Relaxed structures: WTi2SiC4

In WTi2SiC4, one W atom in 4 was replaced by Cr, Mo or Ta. All runs used one cell of 32 atoms, in which the atoms and the lattice relaxed.

WTi2SiC4 (P3m1), relaxed in r2SCAN+rVV10:
{"group": "P3m1", "cell": {"a": 3.236, "c": 10.824}, "sites": [["C", "1a", 0, 0, 0.762], ["C", "1b", "1/3", "2/3", 0.5055], ["C", "1b", "1/3", "2/3", 0.987], ["C", "1c", "2/3", "1/3", 0.2481], ["Si", "1a", 0, 0, 0.933], ["Ti", "1b", "1/3", "2/3", 0.695], ["Ti", "1c", "2/3", "1/3", 0.4407], ["W", "1b", "1/3", "2/3", 0.1807]]}

WTi2SiC4 (P3m1), relaxed in HSE06:
{"group": "P3m1", "cell": {"a": 3.227, "c": 10.819}, "sites": [["C", "1a", 0, 0, 0.2385], ["C", "1b", "1/3", "2/3", 0.013], ["C", "1b", "1/3", "2/3", 0.4947], ["C", "1c", "2/3", "1/3", 0.7515], ["Si", "1a", 0, 0, 0.067], ["Ti", "1b", "1/3", "2/3", 0.3049], ["Ti", "1c", "2/3", "1/3", 0.559], ["W", "1b", "1/3", "2/3", 0.8194]]}

Cr substituting for W in WTi2SiC4 (P3m1), 1 in 4, spin-polarized, relaxed in r2SCAN:
{"group": "P3m1", "cell": {"a": 6.505, "c": 10.666}, "sites": [["C", "1a", 0, 0, 0.5144], ["C", "1a", 0, 0, 0.984], ["C", "1b", "1/3", "2/3", 0.7612], ["C", "1c", "2/3", "1/3", 0.2346], ["C", "3d", 0.1584, 0.3168, 0.2458], ["C", "3d", 0.3396, 0.1698, 0.7623], ["C", "3d", 0.5002, 0.0004, 0.9913], ["C", "3d", 0.5006, 0.0011, 0.4987], ["Cr", "1a", 0, 0, 0.178], ["Si", "1b", "1/3", "2/3", 0.9358], ["Si", "3d", 0.3319, 0.1659, 0.9364], ["Ti", "1a", 0, 0, 0.7041], ["Ti", "1c", "2/3", "1/3", 0.4318], ["Ti", "3d", 0.1632, 0.3265, 0.4406], ["Ti", "3d", 0.5003, 0.0007, 0.693], ["W", "3d", 0.0171, 0.5085, 0.1865]]}

Cr substituting for W in WTi2SiC4 (P3m1), 1 in 4, spin-polarized, relaxed in PBEsol:
{"group": "P3m1", "cell": {"a": 6.489, "c": 10.518}, "sites": [["C", "1a", 0, 0, 0.5195], ["C", "1a", 0, 0, 0.9813], ["C", "1b", "1/3", "2/3", 0.7602], ["C", "1c", "2/3", "1/3", 0.2345], ["C", "3d", 0.0003, 0.5001, 0.4935], ["C", "3d", 0.1529, 0.3058, 0.2447], ["C", "3d", 0.3437, 0.1719, 0.7615], ["C", "3d", 0.5003, 0.0006, 0.9945], ["Cr", "1a", 0, 0, 0.1732], ["Si", "1b", "1/3", "2/3", 0.9376], ["Si", "3d", 0.3352, 0.1676, 0.9378], ["Ti", "1a", 0, 0, 0.7094], ["Ti", "1c", "2/3", "1/3", 0.4306], ["Ti", "3d", 0.1612, 0.3224, 0.4401], ["Ti", "3d", 0.5002, 0.0004, 0.6899], ["W", "3d", 0.0194, 0.5097, 0.1917]]}

Cr substituting for W in WTi2SiC4 (P3m1), 1 in 4, spin-polarized, relaxed in r2SCAN+rVV10:
{"group": "P3m1", "cell": {"a": 6.496, "c": 10.637}, "sites": [["C", "1a", 0, 0, 0.5152], ["C", "1a", 0, 0, 0.9836], ["C", "1b", "1/3", "2/3", 0.7611], ["C", "1c", "2/3", "1/3", 0.2345], ["C", "3d", 0.1577, 0.3154, 0.2458], ["C", "3d", 0.3401, 0.1701, 0.7622], ["C", "3d", 0.5002, 0.0004, 0.9916], ["C", "3d", 0.5005, 0.001, 0.4981], ["Cr", "1a", 0, 0, 0.1775], ["Si", "1b", "1/3", "2/3", 0.936], ["Si", "3d", 0.3322, 0.1661, 0.9366], ["Ti", "1a", 0, 0, 0.7049], ["Ti", "1c", "2/3", "1/3", 0.4315], ["Ti", "3d", 0.163, 0.3259, 0.4406], ["Ti", "3d", 0.5003, 0.0007, 0.6926], ["W", "3d", 0.0174, 0.5087, 0.1871]]}

Cr substituting for W in WTi2SiC4 (P3m1), 1 in 4, spin-polarized, relaxed in HSE06:
{"group": "P3m1", "cell": {"a": 6.479, "c": 10.653}, "sites": [["C", "1a", 0, 0, 0.5145], ["C", "1a", 0, 0, 0.9829], ["C", "1b", "1/3", "2/3", 0.7605], ["C", "1c", "2/3", "1/3", 0.2352], ["C", "3d", 0.1597, 0.3194, 0.2469], ["C", "3d", 0.3398, 0.1699, 0.7616], ["C", "3d", 0.5001, 0.0001, 0.9911], ["C", "3d", 0.5007, 0.0013, 0.499], ["Cr", "1a", 0, 0, 0.1776], ["Si", "1b", "1/3", "2/3", 0.9355], ["Si", "3d", 0.3317, 0.1658, 0.9362], ["Ti", "1a", 0, 0, 0.7043], ["Ti", "1c", "2/3", "1/3", 0.4319], ["Ti", "3d", 0.1633, 0.3267, 0.441], ["Ti", "3d", 0.5004, 0.0008, 0.6932], ["W", "3d", 0.0168, 0.5084, 0.1861]]}

Mo substituting for W in WTi2SiC4 (P3m1), 1 in 4, relaxed in r2SCAN:
{"group": "P3m1", "cell": {"a": 6.489, "c": 10.822}, "sites": [["C", "1a", 0, 0, 0.505], ["C", "1a", 0, 0, 0.9861], ["C", "1b", "1/3", "2/3", 0.7617], ["C", "1c", "2/3", "1/3", 0.2471], ["C", "3d", 0.0003, 0.5001, 0.9871], ["C", "3d", 0.1683, 0.3366, 0.2481], ["C", "3d", 0.3335, 0.1667, 0.7618], ["C", "3d", 0.5002, 0.0003, 0.5054], ["Mo", "1a", 0, 0, 0.1823], ["Si", "1b", "1/3", "2/3", 0.9329], ["Si", "3d", 0.3322, 0.1661, 0.9333], ["Ti", "1a", 0, 0, 0.6953], ["Ti", "1c", "2/3", "1/3", 0.4406], ["Ti", "3d", 0.1666, 0.3332, 0.4405], ["Ti", "3d", 0.5, 0, 0.6953], ["W", "3d", 0.0009, 0.5005, 0.1808]]}

Mo substituting for W in WTi2SiC4 (P3m1), 1 in 4, relaxed in PBEsol:
{"group": "P3m1", "cell": {"a": 6.462, "c": 10.76}, "sites": [["C", "1a", 0, 0, 0.5051], ["C", "1a", 0, 0, 0.9867], ["C", "1b", "1/3", "2/3", 0.7611], ["C", "1c", "2/3", "1/3", 0.2475], ["C", "3d", 0.0001, 0.5001, 0.9877], ["C", "3d", 0.1674, 0.3348, 0.2486], ["C", "3d", 0.3337, 0.1668, 0.7613], ["C", "3d", 0.5001, 0.0003, 0.5049], ["Mo", "1a", 0, 0, 0.1821], ["Si", "1b", "1/3", "2/3", 0.9333], ["Si", "3d", 0.3325, 0.1663, 0.9337], ["Ti", "1a", 0, 0, 0.6948], ["Ti", "1c", "2/3", "1/3", 0.4402], ["Ti", "3d", 0.1665, 0.3331, 0.4404], ["Ti", "3d", 0.5, 0.0001, 0.6944], ["W", "3d", 0.0013, 0.5007, 0.1814]]}

Mo substituting for W in WTi2SiC4 (P3m1), 1 in 4, relaxed in r2SCAN+rVV10:
{"group": "P3m1", "cell": {"a": 6.478, "c": 10.802}, "sites": [["C", "1a", 0, 0, 0.5049], ["C", "1a", 0, 0, 0.9862], ["C", "1b", "1/3", "2/3", 0.7617], ["C", "1c", "2/3", "1/3", 0.2474], ["C", "3d", 0.0002, 0.5001, 0.987], ["C", "3d", 0.1683, 0.3366, 0.2483], ["C", "3d", 0.3334, 0.1667, 0.7618], ["C", "3d", 0.5002, 0.0003, 0.5054], ["Mo", "1a", 0, 0, 0.1824], ["Si", "1b", "1/3", "2/3", 0.933], ["Si", "3d", 0.3322, 0.1661, 0.9334], ["Ti", "1a", 0, 0, 0.6951], ["Ti", "1c", "2/3", "1/3", 0.4405], ["Ti", "3d", 0.1667, 0.3333, 0.4404], ["Ti", "3d", 0.5, 0, 0.6952], ["W", "3d", 0.0009, 0.5004, 0.1808]]}

Mo substituting for W in WTi2SiC4 (P3m1), 1 in 4, relaxed in HSE06:
{"group": "P3m1", "cell": {"a": 6.457, "c": 10.799}, "sites": [["C", "1a", 0, 0, 0.5049], ["C", "1a", 0, 0, 0.9866], ["C", "1b", "1/3", "2/3", 0.7613], ["C", "1c", "2/3", "1/3", 0.2479], ["C", "3d", 0.0002, 0.5001, 0.9871], ["C", "3d", 0.1679, 0.3359, 0.2487], ["C", "3d", 0.3335, 0.1667, 0.7613], ["C", "3d", 0.5002, 0.0003, 0.5051], ["Mo", "1a", 0, 0, 0.1822], ["Si", "1b", "1/3", "2/3", 0.933], ["Si", "3d", 0.3322, 0.1661, 0.9335], ["Ti", "1a", 0, 0, 0.6953], ["Ti", "1c", "2/3", "1/3", 0.4407], ["Ti", "3d", 0.1665, 0.333, 0.4405], ["Ti", "3d", 0.5, 0, 0.6952], ["W", "3d", 0.0008, 0.5004, 0.1807]]}

Ta substituting for W in WTi2SiC4 (P3m1), 1 in 4, relaxed in r2SCAN:
{"group": "P3m1", "cell": {"a": 6.511, "c": 10.815}, "sites": [["C", "1a", 0, 0, 0.503], ["C", "1a", 0, 0, 0.9838], ["C", "1b", "1/3", "2/3", 0.7613], ["C", "1c", "2/3", "1/3", 0.2483], ["C", "3d", 0.0005, 0.5002, 0.9864], ["C", "3d", 0.1723, 0.3446, 0.2482], ["C", "3d", 0.3332, 0.1666, 0.761], ["C", "3d", 0.5, 0, 0.5065], ["Si", "1b", "1/3", "2/3", 0.9325], ["Si", "3d", 0.332, 0.166, 0.9329], ["Ta", "1a", 0, 0, 0.1823], ["Ti", "1a", 0, 0, 0.6952], ["Ti", "1c", "2/3", "1/3", 0.4415], ["Ti", "3d", 0.1675, 0.3349, 0.441], ["Ti", "3d", 0.5001, 0.0001, 0.6961], ["W", "3d", 0.5013, 0.0026, 0.1812]]}

Ta substituting for W in WTi2SiC4 (P3m1), 1 in 4, relaxed in PBEsol:
{"group": "P3m1", "cell": {"a": 6.485, "c": 10.749}, "sites": [["C", "1a", 0, 0, 0.5015], ["C", "1a", 0, 0, 0.9849], ["C", "1b", "1/3", "2/3", 0.7606], ["C", "1c", "2/3", "1/3", 0.2493], ["C", "3d", 0, 0.5, 0.5062], ["C", "3d", 0.0004, 0.5002, 0.9868], ["C", "3d", 0.1726, 0.3453, 0.2486], ["C", "3d", 0.3327, 0.1663, 0.7603], ["Si", "1b", "1/3", "2/3", 0.9329], ["Si", "3d", 0.3317, 0.1658, 0.9333], ["Ta", "1a", 0, 0, 0.1837], ["Ti", "1a", 0, 0, 0.6936], ["Ti", "1c", "2/3", "1/3", 0.4417], ["Ti", "3d", 0.1677, 0.3353, 0.441], ["Ti", "3d", 0.5001, 0.0001, 0.6956], ["W", "3d", 0.5015, 0.003, 0.1815]]}

Ta substituting for W in WTi2SiC4 (P3m1), 1 in 4, relaxed in r2SCAN+rVV10:
{"group": "P3m1", "cell": {"a": 6.498, "c": 10.799}, "sites": [["C", "1a", 0, 0, 0.5026], ["C", "1a", 0, 0, 0.9841], ["C", "1b", "1/3", "2/3", 0.7612], ["C", "1c", "2/3", "1/3", 0.2484], ["C", "3d", 0.0005, 0.5003, 0.9863], ["C", "3d", 0.1724, 0.3448, 0.2484], ["C", "3d", 0.333, 0.1665, 0.761], ["C", "3d", 0.5001, 0.0001, 0.5067], ["Si", "1b", "1/3", "2/3", 0.9325], ["Si", "3d", 0.3318, 0.1659, 0.933], ["Ta", "1a", 0, 0, 0.1827], ["Ti", "1a", 0, 0, 0.6948], ["Ti", "1c", "2/3", "1/3", 0.4414], ["Ti", "3d", 0.1676, 0.3352, 0.4409], ["Ti", "3d", 0.5001, 0.0001, 0.6961], ["W", "3d", 0.5013, 0.0026, 0.181]]}

Ta substituting for W in WTi2SiC4 (P3m1), 1 in 4, relaxed in HSE06:
{"group": "P3m1", "cell": {"a": 6.48, "c": 10.799}, "sites": [["C", "1a", 0, 0, 0.5027], ["C", "1a", 0, 0, 0.984], ["C", "1b", "1/3", "2/3", 0.7607], ["C", "1c", "2/3", "1/3", 0.2488], ["C", "3d", 0.0004, 0.5002, 0.9861], ["C", "3d", 0.1729, 0.3457, 0.2491], ["C", "3d", 0.3329, 0.1665, 0.7605], ["C", "3d", 0.5, 0.0001, 0.5068], ["Si", "1b", "1/3", "2/3", 0.9326], ["Si", "3d", 0.3318, 0.1659, 0.933], ["Ta", "1a", 0, 0, 0.183], ["Ti", "1a", 0, 0, 0.6951], ["Ti", "1c", "2/3", "1/3", 0.4412], ["Ti", "3d", 0.1675, 0.3351, 0.4409], ["Ti", "3d", 0.5001, 0.0002, 0.6963], ["W", "3d", 0.5012, 0.0024, 0.1807]]}
